Relaxed structures: Au6AgIn3

Films of Au6AgIn3 with (010) faces were cut to different thicknesses. Each has the bulk's composition, and bare surfaces. Indices refer to the conventional cell of the ordered crystal (P21/m). The in-plane lattice was held at the bulk's, and all atoms relaxed.

The (010) surface of Au6AgIn3 (P21/m), 4.6 Å film, relaxed in PBEsol:
20
Lattice="10.3386 0.0037 0 -1.9714 8.1616 0 0 0 15.3146" pbc="T T F"
Au 6.795 6.195 6.247
Au 0.37 3.579 6.302
In 4.227 5.156 6.333
Au 8.14 0.723 6.377
Au 2.919 2.622 6.421
In 7.84 3.582 6.414
In 1.48 7.96 6.527
Au -0.776 6.106 6.551
Ag 0.625 0.766 6.672
Au 5.553 1.76 6.764
Au 2.814 6.405 8.55
Ag 7.742 7.399 8.643
In 6.887 0.205 8.787
Au 9.143 2.06 8.763
In 0.527 4.583 8.9
Au 5.448 5.543 8.894
Au 0.227 7.443 8.938
In 4.141 3.01 8.981
Au 7.998 4.586 9.013
Au 1.572 1.971 9.067
